Computed properties of BeMg3Te3S (Cm)

This crystal was modelled from BeZn3Te4 (I-42m) by replacing 25% of the Te by S in an ordered pattern, then replacing Zn by Mg.

How was it computed?
The geometry is from r2SCAN (our DFT code, 500 eV cutoff) under symmetry constraints. Single-point runs followed with the hybrid HSE06 (VASP). Values from PBEsol (our DFT code) follow a separate relaxation.

Computing times, on virtual CPUs of a shared AMD EPYC server
Method | k-points | One run
r2SCAN (our DFT code) | 6×6×6 | 2.3 min on 1 CPU
PBEsol (our DFT code) | 6×6×6 | 96 s on 1 CPU
SCAN (VASP) | 6×6×6 | not given
HSE06 (VASP) | 3×3×3 | not given
B3LYP (VASP) | 3×3×3 | not given
One run is the wall time to compute the 8-atom cell from scratch, at fixed geometry with those k-points, plus any analysis of its bands, orbitals and charges, which differs between methods.

Spin-orbit coupling is left out of the properties listed below, though the crystal holds Te. The formation energy's elemental references include the S8 molecule.

Where are the atoms?
The crystal is monoclinic (Cm). Its primitive cell in extended XYZ format, in Å:
8
Lattice="2.9667 -2.9667 5.9431 -3.0718 3.0718 6.0485 -3.0131 -3.1182 -5.9958" pbc="T T T"
Be -0.196 0.196 5.883
Mg -2.936 2.936 5.973
Mg -2.907 0.109 3.142
Mg -0.155 -3.178 3.089
S -1.421 1.421 4.642
Te -1.695 -1.646 1.378
Te 1.316 -1.316 4.547
Te -1.472 -1.318 7.374

What does the calculation predict?
Property | r2SCAN | HSE06 | PBEsol
Band gap (eV) | 2.57 | 2.86 | 1.98
Formation energy (eV/atom) | −1.015 | n/a | −0.818
Volume per atom (Å³) | 27.74 | n/a | 27.29
Mean static permittivity | 7.9 | n/a | 8.5
Bulk modulus (GPa) | n/a | n/a | 46
Harmonic-mean electron mass (m_e) | 0.311 | n/a | 0.268

In r2SCAN the gap is direct; the valence edge is mainly Te p.

What is known of its stability?
At 0 K, r2SCAN finds no imaginary vibration at the zone centre.